Relaxed structures: CrB

The outermost plane of Cr on both faces of a (001) film of CrB was replaced by Nb, Mo or W. The film has 12 atoms in its cell. They relaxed, at the in-plane lattice that an earlier step gave it.

A (001) film of CrB, about 9 Å thick, spin-polarized, relaxed in PBEsol (GPAW):
12
Lattice="4.1501 -0.0017 0 -1.0104 2.7157 0 0 0 20.2346" pbc="T T F"
B 3.206 1.193 6.493
Cr 1.053 0.392 6.591
B -0.031 1.534 7.938
Cr 2.069 2.316 7.939
Cr 1.062 0.395 9.388
B 3.169 1.179 9.397
B -0.029 1.535 10.837
Cr 2.077 2.319 10.846
Cr 1.07 0.398 12.296
B 3.171 1.18 12.297
Cr 2.087 2.322 13.644
B -0.066 1.521 13.742

A (001) film of CrB, about 9 Å thick, spin-polarized, relaxed in optB86b-vdW (VASP):
12
Lattice="4.1501 -0.0017 0 -1.0104 2.7157 0 0 0 20.2346" pbc="T T F"
B 3.206 1.193 6.462
Cr 1.062 0.395 6.565
B -0.037 1.532 7.922
Cr 2.061 2.313 7.924
Cr 1.069 0.398 9.382
B 3.171 1.18 9.393
B -0.031 1.534 10.841
Cr 2.071 2.316 10.853
Cr 1.079 0.401 12.31
B 3.177 1.182 12.313
Cr 2.078 2.319 13.67
B -0.067 1.521 13.772

A (001) film of CrB, about 9 Å thick, with Nb for the outermost Cr, relaxed in PBEsol (GPAW):
12
Lattice="4.1501 -0.0017 0 -1.0104 2.7157 0 0 0 20.2495" pbc="T T F"
Nb 1.02 0.379 6.281
B 3.085 1.148 6.553
B -0.048 1.528 7.922
Cr 2.067 2.315 8.015
Cr 1.066 0.397 9.389
B 3.178 1.182 9.411
B -0.038 1.531 10.839
Cr 2.073 2.317 10.86
Cr 1.073 0.399 12.234
B 3.188 1.186 12.327
B 0.054 1.566 13.696
Nb 2.12 2.335 13.968

A (001) film of CrB, about 9 Å thick, with Nb for the outermost Cr, relaxed in optB86b-vdW (VASP):
12
Lattice="4.1501 -0.0017 0 -1.0104 2.7157 0 0 0 20.2495" pbc="T T F"
Nb 1.021 0.38 6.211
B 3.077 1.145 6.532
B -0.047 1.528 7.899
Cr 2.061 2.313 8.005
Cr 1.075 0.4 9.387
B 3.185 1.185 9.404
B -0.045 1.529 10.845
Cr 2.065 2.314 10.863
Cr 1.079 0.401 12.245
B 3.187 1.186 12.351
B 0.063 1.569 13.718
Nb 2.119 2.334 14.038

A (001) film of CrB, about 9 Å thick, with Mo for the outermost Cr, relaxed in PBEsol (GPAW):
12
Lattice="4.1501 -0.0017 0 -1.0104 2.7157 0 0 0 20.2495" pbc="T T F"
Mo 1.043 0.388 6.418
B 3.115 1.159 6.502
B -0.044 1.529 7.926
Cr 2.072 2.317 8.001
Cr 1.068 0.397 9.382
B 3.176 1.182 9.412
B -0.036 1.532 10.837
Cr 2.072 2.317 10.867
Cr 1.068 0.397 12.249
B 3.184 1.185 12.323
B 0.024 1.555 13.748
Mo 2.096 2.326 13.831

A (001) film of CrB, about 9 Å thick, with Mo for the outermost Cr, relaxed in optB86b-vdW (VASP):
12
Lattice="4.1501 -0.0017 0 -1.0104 2.7157 0 0 0 20.2495" pbc="T T F"
Mo 1.043 0.388 6.382
B 3.11 1.157 6.475
B -0.047 1.528 7.906
Cr 2.064 2.314 7.989
Cr 1.076 0.4 9.378
B 3.182 1.184 9.407
B -0.042 1.53 10.843
Cr 2.064 2.314 10.872
Cr 1.075 0.4 12.26
B 3.186 1.186 12.343
B 0.03 1.557 13.775
Mo 2.096 2.326 13.867

A (001) film of CrB, about 9 Å thick, with W for the outermost Cr, relaxed in PBEsol (GPAW):
12
Lattice="4.1501 -0.0017 0 -1.0104 2.7157 0 0 0 20.2495" pbc="T T F"
W 1.05 0.39 6.426
B 3.115 1.159 6.486
B -0.051 1.527 7.933
Cr 2.071 2.316 7.997
Cr 1.068 0.397 9.383
B 3.174 1.181 9.413
B -0.035 1.533 10.836
Cr 2.072 2.317 10.867
Cr 1.069 0.398 12.253
B 3.191 1.187 12.317
B 0.025 1.555 13.764
W 2.09 2.323 13.823

A (001) film of CrB, about 9 Å thick, with W for the outermost Cr, relaxed in optB86b-vdW (VASP):
12
Lattice="4.1501 -0.0017 0 -1.0104 2.7157 0 0 0 20.2495" pbc="T T F"
W 1.052 0.391 6.389
B 3.111 1.157 6.459
B -0.055 1.525 7.914
Cr 2.063 2.313 7.985
Cr 1.075 0.4 9.378
B 3.18 1.183 9.408
B -0.04 1.531 10.842
Cr 2.064 2.314 10.872
Cr 1.077 0.401 12.265
B 3.195 1.189 12.335
B 0.029 1.557 13.791
W 2.088 2.323 13.861
